Relaxed structures: Hf3C2N

Films of Hf3C2N with (001) faces were cut to different thicknesses. Each has the bulk's composition, and bare surfaces. Indices refer to the conventional cell of the ordered crystal (Immm). On the cubic axes of the simpler crystal in which C and N aren't told apart, (001) is of the type {110}. The in-plane lattice was held at the bulk's, and all atoms relaxed.

The (001) surface of Hf3C2N (Immm), 4.8 Å film, relaxed in PBEsol (VASP):
6
Lattice="4.5637 0 0 0 3.2331 0 0 0 16.2537" pbc="T T F"
C 0 1.617 6.536
Hf 2.282 1.617 6.627
Hf 0 0 8.127
N 2.282 0 8.127
Hf 2.282 1.617 9.627
C 0 1.617 9.718

The (001) surface of Hf3C2N (Immm), 9.7 Å film, relaxed in PBEsol (VASP):
12
Lattice="4.5637 0 0 0 3.2331 0 0 0 21.1031" pbc="T T F"
C 0 1.617 6.545
Hf 2.282 1.617 6.669
Hf 0 0 8.071
N 2.282 0 8.077
C 0 1.617 9.748
Hf 2.282 1.617 9.787
Hf 0 0 11.316
C 2.282 0 11.355
N 0 1.617 13.026
Hf 2.282 1.617 13.032
Hf 0 0 14.434
C 2.282 0 14.558

The (001) surface of Hf3C2N (Immm), 14.5 Å film, relaxed in PBEsol (VASP):
18
Lattice="4.5637 0 0 0 3.2331 0 0 0 25.9525" pbc="T T F"
C 0 1.617 6.542
Hf 2.282 1.617 6.663
Hf 0 0 8.063
N 2.282 0 8.075
C 0 1.617 9.752
Hf 2.282 1.617 9.766
Hf 0 0 11.33
C 2.282 0 11.362
N 0 1.617 12.976
Hf 2.282 1.617 12.976
Hf 0 0 14.622
C 2.282 0 14.59
C 0 1.617 16.2
Hf 2.282 1.617 16.187
Hf 0 0 17.89
N 2.282 0 17.878
Hf 2.282 1.617 19.289
C 0 1.617 19.411

The (001) surface of Hf3C2N (Immm), 19.4 Å film, relaxed in PBEsol (VASP):
24
Lattice="4.5637 0 0 0 3.2331 0 0 0 30.8018" pbc="T T F"
C 0 1.617 6.544
Hf 2.282 1.617 6.662
Hf 0 0 8.066
N 2.282 0 8.077
C 0 1.617 9.752
Hf 2.282 1.617 9.766
Hf 0 0 11.333
C 2.282 0 11.364
N 0 1.617 12.971
Hf 2.282 1.617 12.962
Hf 0 0 14.61
C 2.282 0 14.602
C 0 1.617 16.2
Hf 2.282 1.617 16.192
Hf 0 0 17.84
N 2.282 0 17.831
C 0 1.617 19.438
Hf 2.282 1.617 19.468
Hf 0 0 21.036
C 2.282 0 21.05
N 0 1.617 22.725
Hf 2.282 1.617 22.736
Hf 0 0 24.14
C 2.282 0 24.258
